Relaxed structures: MgZnAl4O8

In MgZnAl4O8, one Al atom in 8 was replaced by Si, Sn or Pb. All runs used one cell of 28 atoms, in which the atoms and the lattice relaxed.

MgZnAl4O8 (I-4m2), relaxed in PBE (VASP):
{"group": "I-4m2", "cell": {"a": 5.779, "c": 8.171}, "sites": [["Al", "8i", 0, 0.2486, 0.1243], ["Mg", "2d", 0, 0.5, 0.75], ["O", "8i", 0, 0.2227, 0.8886], ["O", "8i", 0, 0.2788, 0.3606], ["Zn", "2b", 0, 0, 0.5]]}

Si substituting for Al in MgZnAl4O8 (I-4m2), 1 in 8, relaxed in PBE (VASP):
28
Lattice="4.0934 0.0274 4.0934 4.1178 0 -4.1178 0.0274 8.2032 0.0274" pbc="T T T"
O 3.316 7.261 -3.157
Al 3.095 1.031 -3.073
O 2.985 2.95 -2.955
O 5.255 7.094 -1.239
O 2.971 1.15 -1.147
O 1.163 2.95 -1.133
Al 1.045 1.031 -1.023
Al 3.099 3.087 -1.019
Al 5.132 5.131 -1.023
O 5.036 3.21 -0.922
O 3.209 5.024 -0.909
O 0.961 7.261 -0.802
Zn 4.118 0.015 0.001
O 0.942 0.822 0.942
O 3.196 3.21 0.918
O 5.024 5.052 0.906
Al 5.138 3.105 1.02
Al 3.095 5.131 1.014
Si 1.04 7.184 1.04
O 1.127 5.344 1.127
O 2.879 7.094 1.137
O 5.271 1.162 1.153
Mg 2.063 2.06 2.063
Mg 6.169 6.18 2.052
O 2.946 5.289 2.946
Al 3.091 7.203 3.091
O 3.206 0.913 3.206
Zn 4.094 4.128 4.094

Sn substituting for Al in MgZnAl4O8 (I-4m2), 1 in 8, relaxed in PBE (VASP):
28
Lattice="4.1989 -0.0734 4.1989 4.1303 0 -4.1303 -0.0734 8.3057 -0.0734" pbc="T T T"
O 2.956 1.155 -1.174
Al 3.093 3.102 -1.037
Al 5.19 5.077 -0.972
O 5.304 7.028 -0.989
O 5.048 3.169 -0.886
O 3.213 5.044 -0.917
Zn 4.154 0.01 0.024
Zn -0.028 4.112 -0.028
O 0.83 1.138 0.83
O 3.245 3.169 0.918
O 5.08 4.962 0.949
O 7.168 7.389 0.876
Al 7.227 1.031 1.037
Al 5.18 3.063 1.049
Sn 0.989 7.254 0.989
Al 3.158 5.077 1.06
O 5.299 1.159 1.169
O 7.122 2.944 1.199
O 1.22 5.057 1.22
O 3.141 7.028 1.173
Mg 2.067 2.088 2.067
Mg 6.207 6.119 2.076
O 5.33 2.944 2.992
O 3.026 5.241 3.026
O 5.006 7.389 3.038
Al 5.167 1.031 3.096
Al 3.092 7.22 3.092
O 3.209 0.882 3.209

Pb substituting for Al in MgZnAl4O8 (I-4m2), 1 in 8, spin-polarized, relaxed in PBE (VASP):
28
Lattice="4.2279 -0.0971 4.2279 4.1414 0 -4.1414 -0.0971 8.3259 -0.0971" pbc="T T T"
O 2.963 1.152 -1.179
Al 3.099 3.103 -1.043
Al 5.212 5.062 -0.965
O 5.059 3.158 -0.877
O 3.217 5.048 -0.924
O 5.322 7.005 -0.935
Zn 4.181 -0.002 0.04
Zn -0.028 4.104 -0.028
O 0.799 1.219 0.799
O 3.265 3.158 0.918
O 7.116 7.414 0.858
Al 7.247 1.024 1.039
O 5.098 4.942 0.957
Pb 0.976 7.263 0.976
Al 5.198 3.052 1.057
Al 3.176 5.062 1.071
O 5.317 1.157 1.176
O 7.14 2.934 1.214
O 1.25 4.974 1.25
O 3.207 7.005 1.181
Mg 2.062 2.102 2.062
Mg 6.214 6.114 2.073
O 5.356 2.934 2.999
O 4.999 7.414 2.975
Al 5.18 1.024 3.105
O 3.053 5.234 3.053
Al 3.092 7.222 3.092
O 3.206 0.871 3.206
